Relaxed structures: AlB5N6

In AlB5N6, every Al atom was replaced by Sc, In or Sb. Each began in the structure of AlB5N6, and the atoms and the lattice relaxed within its symmetry.

AlB5N6 (P-6m2), unstable to distortion according to a learned potential, relaxed in r2SCAN+D3(BJ) (VASP):
{"group": "P-6m2", "cell": {"a": 2.634, "c": 20.182}, "sites": [["Al", "1a", 0, 0, 0], ["B", "1b", 0, 0, 0.5], ["B", "2g", 0, 0, 0.1699], ["B", "2g", 0, 0, 0.3347], ["N", "1d", "1/3", "2/3", 0.5], ["N", "1e", "2/3", "1/3", 0], ["N", "2h", "1/3", "2/3", 0.17], ["N", "2i", "2/3", "1/3", 0.3347]]}

ScB5N6 (P-6m2), unstable to distortion according to a learned potential, relaxed in r2SCAN+D3(BJ) (VASP):
{"group": "P-6m2", "cell": {"a": 2.743, "c": 18.794}, "sites": [["B", "1b", 0, 0, 0.5], ["B", "2g", 0, 0, 0.1595], ["B", "2g", 0, 0, 0.3237], ["N", "1d", "1/3", "2/3", 0.5], ["N", "1e", "2/3", "1/3", 0], ["N", "2h", "1/3", "2/3", 0.1574], ["N", "2i", "2/3", "1/3", 0.3237], ["Sc", "1a", 0, 0, 0]]}

InB5N6 (P-6m2), unstable to distortion according to a learned potential, relaxed in r2SCAN+D3(BJ) (VASP):
{"group": "P-6m2", "cell": {"a": 2.813, "c": 19.661}, "sites": [["B", "1b", 0, 0, 0.5], ["B", "2g", 0, 0, 0.1689], ["B", "2g", 0, 0, 0.3313], ["In", "1a", 0, 0, 0], ["N", "1d", "1/3", "2/3", 0.5], ["N", "1e", "2/3", "1/3", 0], ["N", "2h", "1/3", "2/3", 0.1677], ["N", "2i", "2/3", "1/3", 0.3311]]}

SbB5N6 (P-6m2), unstable to distortion according to a learned potential, relaxed in r2SCAN+D3(BJ) (VASP):
{"group": "P-6m2", "cell": {"a": 2.85, "c": 18.529}, "sites": [["B", "1b", 0, 0, 0.5], ["B", "2g", 0, 0, 0.1401], ["B", "2g", 0, 0, 0.319], ["N", "1d", "1/3", "2/3", 0.5], ["N", "1e", "2/3", "1/3", 0], ["N", "2h", "1/3", "2/3", 0.145], ["N", "2i", "2/3", "1/3", 0.319], ["Sb", "1a", 0, 0, 0]]}

ScB5N6 (P-6m2), held on the lattice of AlB5N6, relaxed in r2SCAN+D3(BJ) (VASP):
{"group": "P-6m2", "cell": {"a": 2.634, "c": 20.189}, "sites": [["B", "1b", 0, 0, 0.5], ["B", "2g", 0, 0, 0.1811], ["B", "2g", 0, 0, 0.3407], ["N", "1d", "1/3", "2/3", 0.5], ["N", "1e", "2/3", "1/3", 0], ["N", "2h", "1/3", "2/3", 0.1811], ["N", "2i", "2/3", "1/3", 0.3406], ["Sc", "1a", 0, 0, 0]]}
